Orthorhombic NbInPb from first principles

This crystal was modelled from ZrInSn (Cmcm) by replacing Zr by Nb, then replacing Sn by Pb.

Structure relaxed by r2SCAN in a DFT program. Relaxed separately: the hybrid HSE06, PBEsol and the machine-learned potential PET-OMAD-S.

Computing times, on virtual CPUs of a shared Intel Xeon server
Method | k-points | One run
r2SCAN | 10×10×9 | 4.1 min on 1 CPU
PBEsol | 10×10×9 | 3.1 min on 1 CPU
r2SCAN+SOC | 10×10×9 | 2.5 min on 4 CPUs
HSE06 | 8×8×7 | 1.9 min on 8 CPUs
PET-OMAD-S | n/a | under 1 s on 1 CPU
One run is the wall time to compute the 6-atom cell from scratch, at fixed geometry with those k-points, plus any analysis of its bands, orbitals and charges, which differs between methods.

HSE06 tends to make a metal's bands too wide and its moments too large, so a GGA is often nearer to measurement. The density of states is a broadened average over interpolated bands, and can be 20% or more from the value at the Fermi level itself.

Orthorhombic, Cmcm (No. 63), with a = 4.046 Å, b = 15.833 Å, c = 4.135 Å
Nb 4c (0, 0.1037, 3/4)
In 4c (0, 0.2512, 1/4)
Pb 4c (0, 0.5740, 1/4)

Property | r2SCAN | HSE06 | PBEsol | PET-OMAD-S
Formation energy (eV/atom) | 0.181 | 0.188 | 0.212 | 0.220
Volume per atom (Å³) | 22.08 | 21.74 | 21.46 | 21.56
Bulk modulus (GPa) | n/a | n/a | 102 | n/a
Density of states at E_F (states/eV per atom) | 0.34 | 0.24 | 0.40 | n/a
Shear modulus (GPa) | n/a | n/a | 52 | n/a
Debye temperature from elasticity (K) | n/a | n/a | 262 | n/a
Highest phonon at Γ (cm⁻¹) | 187 | n/a | 192 | 184

It has no band gap in r2SCAN, and the states at the Fermi level are mainly Nb d. It has none in HSE06 either.

At 0 K, r2SCAN finds no imaginary vibration at the zone centre, though PET-OMAD-S finds almost no stiffness against one strain. In r2SCAN it is unstable against its elements.